Relaxed structures: WTe2

The amount of Br in a sheet of WTe2 was varied, by putting it in place of one Te atom (site 1 of 2) in cells of 36, 24 and 12 atoms. In each cell the atoms and the in-plane lattice relaxed.

Br substituting for Te (site 1 of 2) in a sheet of WTe2, 4.17% Br, relaxed in PBEsol (GPAW):
36
Lattice="10.2777 6.2306 0 -10.2777 6.2306 0 0 0 17.191" pbc="T T F"
Te 0.021 4.304 6.536
Te 3.405 4.304 6.536
Te -6.819 4.393 6.502
Te -3.409 4.352 6.505
Te 6.834 4.352 6.505
Te -0.033 10.623 6.502
Te -1.75 1.297 7.082
Te -5.102 7.527 7.082
Te -1.698 7.522 7.105
Te 1.713 7.533 7.106
Te 5.124 7.522 7.105
Br 1.713 1.211 7.342
W 1.713 10.002 8.448
W -5.108 3.728 8.491
W -1.718 3.735 8.503
W 1.713 3.676 8.544
W 5.144 3.735 8.503
W -1.744 9.958 8.491
W -6.679 5.976 8.681
W -3.387 5.971 8.684
W 0.02 5.953 8.682
W 3.406 5.953 8.682
W 6.813 5.971 8.684
W -0.173 12.206 8.681
Te 0.01 8.42 10.034
Te 3.416 8.42 10.034
Te -3.432 2.163 10.082
Te -0.061 2.16 10.123
Te 3.487 2.16 10.123
Te -3.42 8.393 10.082
Te -8.565 5.39 10.565
Te -5.082 5.297 10.687
Te 1.713 5.332 10.668
Te 8.508 5.297 10.687
Te -1.689 5.363 10.671
Te 5.115 5.363 10.671

Br substituting for Te (site 1 of 2) in a sheet of WTe2, 6.25% Br, relaxed in PBEsol (GPAW):
24
Lattice="6.8623 6.2155 0 -6.8623 6.2155 0 0 0 17.191" pbc="T T F"
Te 0.034 4.301 6.528
Te 3.397 4.301 6.528
Te -3.398 4.382 6.494
Te -0.033 10.598 6.494
Te -1.67 7.504 7.071
Te 1.716 7.509 7.093
Te 5.101 7.504 7.071
Br -5.147 7.43 7.342
W 1.716 9.982 8.437
W -1.696 3.723 8.494
W 1.716 3.668 8.547
W -1.735 9.939 8.494
W 0.039 5.94 8.687
W 3.392 5.94 8.687
W -3.259 5.966 8.675
W -0.172 12.182 8.675
Te 0.022 8.402 10.041
Te 3.41 8.402 10.041
Te -0.058 2.153 10.132
Te -3.373 8.368 10.132
Te -5.147 5.38 10.556
Te -1.67 5.306 10.687
Te 1.716 5.311 10.681
Te 5.101 5.306 10.687

Br substituting for Te (site 1 of 2) in a sheet of WTe2, 12.5% Br, relaxed in PBEsol (GPAW):
12
Lattice="3.4434 6.1708 0 -6.8868 0 0 0 0 17.191" pbc="T T F"
Te -3.485 4.315 6.5
Te 0.041 4.315 6.5
Te -1.722 1.298 7.006
Br -5.165 1.179 7.345
W -1.722 3.764 8.436
W 1.722 3.642 8.524
W 0.188 5.921 8.675
W 3.255 5.921 8.675
Te -3.366 2.158 10.102
Te -0.078 2.158 10.102
Te -1.722 5.39 10.549
Te 1.722 5.177 10.724
